Relaxed structures: Ba2ZnAl

In Ba2ZnAl, one Al atom in 7 was replaced by Ga, Ge or In. All runs used one cell of 28 atoms, in which the atoms and the lattice relaxed.

Ba2ZnAl (R3m), relaxed in vdW-DF2 (VASP):
{"group": "R3m", "cell": {"a": 4.634, "c": 27.169}, "sites": [["Al", "3a", 0, 0, 0.2447], ["Ba", "3a", 0, 0, 0.0022], ["Ba", "3a", 0, 0, 0.8216], ["Zn", "3a", 0, 0, 0.5785]]}

Ba2ZnAl (R3m), relaxed in r2SCAN+D3(BJ)-ATM (our DFT code):
{"group": "R3m", "cell": {"a": 4.511, "c": 27.322}, "sites": [["Al", "3a", 0, 0, 0.2449], ["Ba", "3a", 0, 0, 0.8248], ["Ba", "3a", 0, 0, 0.9988], ["Zn", "3a", 0, 0, 0.5785]]}

Ba2ZnAl (R3m), relaxed in HSE06 (our DFT code):
{"group": "R3m", "cell": {"a": 4.643, "c": 27.37}, "sites": [["Al", "3a", 0, 0, 0.2449], ["Ba", "3a", 0, 0, 0.8276], ["Ba", "3a", 0, 0, 0.996], ["Zn", "3a", 0, 0, 0.5784]]}

Ga substituting for Al in Ba2ZnAl (R3m), 1 in 7, relaxed in r2SCAN (our DFT code):
{"group": "R3", "cell": {"a": 12.03, "c": 27.479}, "sites": [["Al", "9b", 0.0478, 0.2376, 0.4217], ["Al", "9b", 0.143, 0.7137, 0.755], ["Ba", "3a", 0, 0, 0.0019], ["Ba", "3a", 0, 0, 0.1743], ["Ba", "9b", 0.047, 0.2356, 0.8396], ["Ba", "9b", 0.0472, 0.2356, 0.6701], ["Ba", "9b", 0.1435, 0.7152, 0.0022], ["Ba", "9b", 0.1435, 0.715, 0.1743], ["Ga", "3a", 0, 0, 0.7551], ["Zn", "3a", 0, 0, 0.4215], ["Zn", "9b", 0.0473, 0.238, 0.0882], ["Zn", "9b", 0.1432, 0.7142, 0.4215]]}

Ga substituting for Al in Ba2ZnAl (R3m), 1 in 7, relaxed in PBEsol (our DFT code):
{"group": "R3", "cell": {"a": 11.79, "c": 26.602}, "sites": [["Al", "9b", 0.0479, 0.2377, 0.4218], ["Al", "9b", 0.1427, 0.7137, 0.7551], ["Ba", "3a", 0, 0, 0.1765], ["Ba", "3a", 0, 0, 0.9998], ["Ba", "9b", 0.047, 0.2358, 0.842], ["Ba", "9b", 0.0473, 0.236, 0.6677], ["Ba", "9b", 0.1433, 0.7149, 0.9999], ["Ba", "9b", 0.1434, 0.7148, 0.1766], ["Ga", "3a", 0, 0, 0.7552], ["Zn", "3a", 0, 0, 0.4215], ["Zn", "9b", 0.0473, 0.2381, 0.0882], ["Zn", "9b", 0.1437, 0.7141, 0.4214]]}

Ga substituting for Al in Ba2ZnAl (R3m), 1 in 7, relaxed in vdW-DF2 (VASP):
{"group": "R3", "cell": {"a": 12.271, "c": 27.127}, "sites": [["Al", "9b", 0.0467, 0.2369, 0.422], ["Al", "9b", 0.1433, 0.7132, 0.7553], ["Ba", "3a", 0, 0, 0.1787], ["Ba", "3a", 0, 0, 0.9972], ["Ba", "9b", 0.0473, 0.2371, 0.8441], ["Ba", "9b", 0.0476, 0.237, 0.6656], ["Ba", "9b", 0.1437, 0.715, 0.1789], ["Ba", "9b", 0.1438, 0.7152, 0.9973], ["Ga", "3a", 0, 0, 0.7559], ["Zn", "3a", 0, 0, 0.4214], ["Zn", "9b", 0.0473, 0.2379, 0.088], ["Zn", "9b", 0.1394, 0.7154, 0.4214]]}

Ga substituting for Al in Ba2ZnAl (R3m), 1 in 7, relaxed in r2SCAN+D3(BJ)-ATM (our DFT code):
{"group": "R3", "cell": {"a": 11.923, "c": 27.265}, "sites": [["Al", "9b", 0.0471, 0.8096, 0.9116], ["Al", "9b", 0.1434, 0.4289, 0.2449], ["Ba", "3a", 0, 0, 0.8245], ["Ba", "3a", 0, 0, 0.9992], ["Ba", "9b", 0.0483, 0.8102, 0.4912], ["Ba", "9b", 0.0485, 0.8101, 0.6657], ["Ba", "9b", 0.1447, 0.431, 0.8257], ["Ba", "9b", 0.1448, 0.4309, 0.9979], ["Ga", "3a", 0, 0, 0.2448], ["Zn", "3a", 0, 0, 0.5785], ["Zn", "9b", 0.0475, 0.8102, 0.2452], ["Zn", "9b", 0.1427, 0.4286, 0.5785]]}

Ga substituting for Al in Ba2ZnAl (R3m), 1 in 7, relaxed in HSE06 (our DFT code):
{"group": "R3", "cell": {"a": 12.26, "c": 27.355}, "sites": [["Al", "9b", 0.0473, 0.8099, 0.9116], ["Al", "9b", 0.1433, 0.429, 0.2449], ["Ba", "3a", 0, 0, 0.827], ["Ba", "3a", 0, 0, 0.9969], ["Ba", "9b", 0.0481, 0.8099, 0.4938], ["Ba", "9b", 0.0483, 0.81, 0.6631], ["Ba", "9b", 0.1443, 0.4304, 0.8284], ["Ba", "9b", 0.1445, 0.4304, 0.9953], ["Ga", "3a", 0, 0, 0.2449], ["Zn", "3a", 0, 0, 0.5784], ["Zn", "9b", 0.0476, 0.8096, 0.2451], ["Zn", "9b", 0.1432, 0.4288, 0.5784]]}

Ge substituting for Al in Ba2ZnAl (R3m), 1 in 7, relaxed in r2SCAN (our DFT code):
{"group": "R3", "cell": {"a": 12.003, "c": 27.484}, "sites": [["Al", "9b", 0.0471, 0.809, 0.9118], ["Al", "9b", 0.1441, 0.4289, 0.2448], ["Ba", "3a", 0, 0, 0.8258], ["Ba", "3a", 0, 0, 0.9983], ["Ba", "9b", 0.0497, 0.8115, 0.4915], ["Ba", "9b", 0.0499, 0.8116, 0.6651], ["Ba", "9b", 0.1468, 0.4337, 0.8276], ["Ba", "9b", 0.147, 0.4338, 0.9961], ["Ge", "3a", 0, 0, 0.2449], ["Zn", "3a", 0, 0, 0.5783], ["Zn", "9b", 0.0476, 0.8086, 0.2451], ["Zn", "9b", 0.1431, 0.4288, 0.5785]]}

Ge substituting for Al in Ba2ZnAl (R3m), 1 in 7, relaxed in PBEsol (our DFT code):
{"group": "R3", "cell": {"a": 11.773, "c": 26.631}, "sites": [["Al", "9b", 0.0473, 0.8086, 0.9116], ["Al", "9b", 0.1439, 0.4285, 0.2449], ["Ba", "3a", 0, 0, 0], ["Ba", "3a", 0, 0, 0.8238], ["Ba", "9b", 0.0489, 0.8111, 0.4897], ["Ba", "9b", 0.0491, 0.8108, 0.6671], ["Ba", "9b", 0.1468, 0.4336, 0.8251], ["Ba", "9b", 0.147, 0.4334, 0.9987], ["Ge", "3a", 0, 0, 0.2449], ["Zn", "3a", 0, 0, 0.5786], ["Zn", "9b", 0.0473, 0.8105, 0.2451], ["Zn", "9b", 0.1425, 0.4286, 0.5784]]}

Ge substituting for Al in Ba2ZnAl (R3m), 1 in 7, relaxed in vdW-DF2 (VASP):
{"group": "R3", "cell": {"a": 12.279, "c": 27.095}, "sites": [["Al", "9b", 0.0458, 0.809, 0.9115], ["Al", "9b", 0.1442, 0.4306, 0.2445], ["Ba", "3a", 0, 0, 0.0028], ["Ba", "3a", 0, 0, 0.8216], ["Ba", "9b", 0.0495, 0.8119, 0.4872], ["Ba", "9b", 0.05, 0.812, 0.6697], ["Ba", "9b", 0.146, 0.4326, 0.8239], ["Ba", "9b", 0.1463, 0.4326, 0], ["Ge", "3a", 0, 0, 0.2445], ["Zn", "3a", 0, 0, 0.5786], ["Zn", "9b", 0.0494, 0.8051, 0.2452], ["Zn", "9b", 0.1427, 0.4293, 0.5786]]}

Ge substituting for Al in Ba2ZnAl (R3m), 1 in 7, relaxed in r2SCAN+D3(BJ)-ATM (our DFT code):
{"group": "R3", "cell": {"a": 11.915, "c": 27.247}, "sites": [["Al", "9b", 0.0485, 0.2377, 0.4219], ["Al", "9b", 0.1421, 0.7137, 0.7549], ["Ba", "3a", 0, 0, 0.0007], ["Ba", "3a", 0, 0, 0.1752], ["Ba", "9b", 0.0465, 0.2331, 0.8401], ["Ba", "9b", 0.0467, 0.2332, 0.6695], ["Ba", "9b", 0.1446, 0.716, 0.1761], ["Ba", "9b", 0.1447, 0.7163, 0.0006], ["Ge", "3a", 0, 0, 0.7551], ["Zn", "3a", 0, 0, 0.4216], ["Zn", "9b", 0.0475, 0.2378, 0.0882], ["Zn", "9b", 0.1426, 0.7143, 0.4215]]}

Ge substituting for Al in Ba2ZnAl (R3m), 1 in 7, relaxed in HSE06 (our DFT code):
{"group": "R3", "cell": {"a": 12.169, "c": 27.386}, "sites": [["Al", "9b", 0.0487, 0.2384, 0.4219], ["Al", "9b", 0.1427, 0.714, 0.7549], ["Ba", "3a", 0, 0, 0.0022], ["Ba", "3a", 0, 0, 0.1737], ["Ba", "9b", 0.0469, 0.2334, 0.8388], ["Ba", "9b", 0.047, 0.2331, 0.6708], ["Ba", "9b", 0.1454, 0.717, 0.0021], ["Ba", "9b", 0.1454, 0.7168, 0.1746], ["Ge", "3a", 0, 0, 0.7553], ["Zn", "3a", 0, 0, 0.4216], ["Zn", "9b", 0.0475, 0.238, 0.0882], ["Zn", "9b", 0.1419, 0.7141, 0.4216]]}

In substituting for Al in Ba2ZnAl (R3m), 1 in 7, relaxed in r2SCAN (our DFT code):
{"group": "R3", "cell": {"a": 12.119, "c": 27.53}, "sites": [["Al", "9b", 0.046, 0.8099, 0.9117], ["Al", "9b", 0.1428, 0.4302, 0.2449], ["Ba", "3a", 0, 0, 0.8265], ["Ba", "3a", 0, 0, 0.9974], ["Ba", "9b", 0.0478, 0.8105, 0.6643], ["Ba", "9b", 0.048, 0.8103, 0.4926], ["Ba", "9b", 0.141, 0.4259, 0.9971], ["Ba", "9b", 0.141, 0.4257, 0.8263], ["In", "3a", 0, 0, 0.2448], ["Zn", "3a", 0, 0, 0.5783], ["Zn", "9b", 0.0496, 0.8019, 0.2451], ["Zn", "9b", 0.1425, 0.4286, 0.5785]]}

In substituting for Al in Ba2ZnAl (R3m), 1 in 7, relaxed in PBEsol (our DFT code):
{"group": "R3", "cell": {"a": 11.882, "c": 26.635}, "sites": [["Al", "9b", 0.0459, 0.8103, 0.9117], ["Al", "9b", 0.1427, 0.4307, 0.2448], ["Ba", "3a", 0, 0, 0], ["Ba", "3a", 0, 0, 0.824], ["Ba", "9b", 0.0474, 0.8102, 0.6666], ["Ba", "9b", 0.0475, 0.8099, 0.4903], ["Ba", "9b", 0.1404, 0.4252, 0.9993], ["Ba", "9b", 0.1405, 0.425, 0.8242], ["In", "3a", 0, 0, 0.2448], ["Zn", "3a", 0, 0, 0.5782], ["Zn", "9b", 0.0497, 0.8021, 0.2452], ["Zn", "9b", 0.1426, 0.4288, 0.5786]]}

In substituting for Al in Ba2ZnAl (R3m), 1 in 7, relaxed in vdW-DF2 (VASP):
{"group": "R3", "cell": {"a": 12.353, "c": 27.158}, "sites": [["Al", "9b", 0.0448, 0.2352, 0.4222], ["Al", "9b", 0.1439, 0.712, 0.7552], ["Ba", "3a", 0, 0, 0.1782], ["Ba", "3a", 0, 0, 0.9973], ["Ba", "9b", 0.0486, 0.2421, 0.6651], ["Ba", "9b", 0.0489, 0.2423, 0.8447], ["Ba", "9b", 0.1438, 0.7149, 0.179], ["Ba", "9b", 0.1445, 0.7148, 0.9973], ["In", "3a", 0, 0, 0.7555], ["Zn", "3a", 0, 0, 0.4217], ["Zn", "9b", 0.0471, 0.2378, 0.088], ["Zn", "9b", 0.1313, 0.7174, 0.4214]]}

In substituting for Al in Ba2ZnAl (R3m), 1 in 7, relaxed in r2SCAN+D3(BJ)-ATM (our DFT code):
{"group": "R3", "cell": {"a": 12.011, "c": 27.313}, "sites": [["Al", "9b", 0.0461, 0.8102, 0.9117], ["Al", "9b", 0.1427, 0.4303, 0.2449], ["Ba", "3a", 0, 0, 0.8252], ["Ba", "3a", 0, 0, 0.9987], ["Ba", "9b", 0.0477, 0.8104, 0.6655], ["Ba", "9b", 0.0479, 0.8101, 0.4914], ["Ba", "9b", 0.1408, 0.4257, 0.9984], ["Ba", "9b", 0.1409, 0.4256, 0.8251], ["In", "3a", 0, 0, 0.2448], ["Zn", "3a", 0, 0, 0.5783], ["Zn", "9b", 0.0496, 0.8019, 0.2452], ["Zn", "9b", 0.1425, 0.4286, 0.5785]]}

In substituting for Al in Ba2ZnAl (R3m), 1 in 7, relaxed in HSE06 (our DFT code):
{"group": "R3", "cell": {"a": 12.342, "c": 27.391}, "sites": [["Al", "9b", 0.0463, 0.8096, 0.9117], ["Al", "9b", 0.1432, 0.4304, 0.2449], ["Ba", "3a", 0, 0, 0.8278], ["Ba", "3a", 0, 0, 0.996], ["Ba", "9b", 0.0474, 0.8101, 0.6631], ["Ba", "9b", 0.0478, 0.8099, 0.4939], ["Ba", "9b", 0.1403, 0.4257, 0.9958], ["Ba", "9b", 0.1405, 0.4255, 0.8277], ["In", "3a", 0, 0, 0.2448], ["Zn", "3a", 0, 0, 0.5783], ["Zn", "9b", 0.0495, 0.8029, 0.2451], ["Zn", "9b", 0.1429, 0.4286, 0.5784]]}
